Relaxed structures: AlGa3P3As

In AlGa3P3As, every P atom was replaced by N or Sb. Each began in the structure of AlGa3P3As, and the atoms and the lattice relaxed within its symmetry.

AlGa3P3As (Cm), relaxed in r2SCAN (our DFT code):
{"group": "Cm", "cell": {"a": 12.922, "b": 3.896, "c": 6.75, "beta": 100.01}, "sites": [["Al", "2a", 0.0051, 0, 0.0018], ["As", "2a", 0.313, 0.5, 0.9376], ["Ga", "2a", 0.2471, 0, 0.7416], ["Ga", "2a", 0.249, 0.5, 0.2567], ["Ga", "2a", 0.4987, 0, 0.4999], ["P", "2a", 0.0614, 0, 0.6847], ["P", "2a", 0.0633, 0.5, 0.1905], ["P", "2a", 0.3124, 0, 0.4372]]}

AlGa3P3As (Cm), relaxed in PBE (CP2K):
{"group": "Cm", "cell": {"a": 13.078, "b": 3.944, "c": 6.83, "beta": 100.01}, "sites": [["Al", "2a", 0.4948, 0.5, 0.9984], ["As", "2a", 0.1866, 0, 0.0622], ["Ga", "2a", 0.0008, 0.5, 0.5005], ["Ga", "2a", 0.2505, 0, 0.7423], ["Ga", "2a", 0.2537, 0.5, 0.2584], ["P", "2a", 0.1876, 0.5, 0.5622], ["P", "2a", 0.4369, 0, 0.8114], ["P", "2a", 0.4391, 0.5, 0.3147]]}

AlGa3N3As (Cm), relaxed in r2SCAN (our DFT code):
{"group": "Cm", "cell": {"a": 11.253, "b": 3.361, "c": 5.823, "beta": 100.31}, "sites": [["Al", "2a", 0.468, 0.5, 0.9886], ["As", "2a", 0.1807, 0, 0.0595], ["Ga", "2a", 0.0092, 0.5, 0.5019], ["Ga", "2a", 0.254, 0, 0.7152], ["Ga", "2a", 0.2699, 0.5, 0.2958], ["N", "2a", 0.1903, 0.5, 0.5636], ["N", "2a", 0.4319, 0, 0.8039], ["N", "2a", 0.446, 0.5, 0.3214]]}

AlGa3N3As (Cm), relaxed in PBEsol (our DFT code):
{"group": "Cm", "cell": {"a": 11.258, "b": 3.343, "c": 5.84, "beta": 100.05}, "sites": [["Al", "2a", 0.4665, 0.5, 0.9883], ["As", "2a", 0.1801, 0, 0.0587], ["Ga", "2a", 0.0094, 0.5, 0.5021], ["Ga", "2a", 0.2545, 0, 0.7147], ["Ga", "2a", 0.271, 0.5, 0.2978], ["N", "2a", 0.1901, 0.5, 0.5636], ["N", "2a", 0.432, 0, 0.8031], ["N", "2a", 0.4465, 0.5, 0.3217]]}

AlGa3N3As (Cm), relaxed in PBE (CP2K):
{"group": "Cm", "cell": {"a": 11.448, "b": 3.385, "c": 5.927, "beta": 100.08}, "sites": [["Al", "2a", 0.4674, 0.5, 0.9899], ["As", "2a", 0.1794, 0, 0.0571], ["Ga", "2a", 0.0093, 0.5, 0.5026], ["Ga", "2a", 0.255, 0, 0.7149], ["Ga", "2a", 0.2704, 0.5, 0.2959], ["N", "2a", 0.1905, 0.5, 0.5625], ["N", "2a", 0.4322, 0, 0.8074], ["N", "2a", 0.4458, 0.5, 0.3197]]}

AlGa3Sb3As (Cm), relaxed in PBEsol (our DFT code):
{"group": "Cm", "cell": {"a": 14.086, "b": 4.257, "c": 7.361, "beta": 100.12}, "sites": [["Al", "2a", 0.4885, 0.5, 0.9985], ["As", "2a", 0.3106, 0.5, 0.9363], ["Ga", "2a", 0.004, 0.5, 0.5003], ["Ga", "2a", 0.2528, 0.5, 0.2367], ["Ga", "2a", 0.2544, 0, 0.7641], ["Sb", "2a", 0.0618, 0.5, 0.1825], ["Sb", "2a", 0.0639, 0, 0.6939], ["Sb", "2a", 0.3139, 0, 0.4376]]}

AlGa3Sb3As (Cm), relaxed in PBE (CP2K):
{"group": "Cm", "cell": {"a": 14.339, "b": 4.342, "c": 7.501, "beta": 100.08}, "sites": [["Al", "2a", 0.4888, 0.5, 0.999], ["As", "2a", 0.3117, 0.5, 0.936], ["Ga", "2a", 0.0039, 0.5, 0.5023], ["Ga", "2a", 0.2525, 0.5, 0.2362], ["Ga", "2a", 0.2548, 0, 0.7629], ["Sb", "2a", 0.0606, 0.5, 0.1819], ["Sb", "2a", 0.0638, 0, 0.6955], ["Sb", "2a", 0.3138, 0, 0.4362]]}
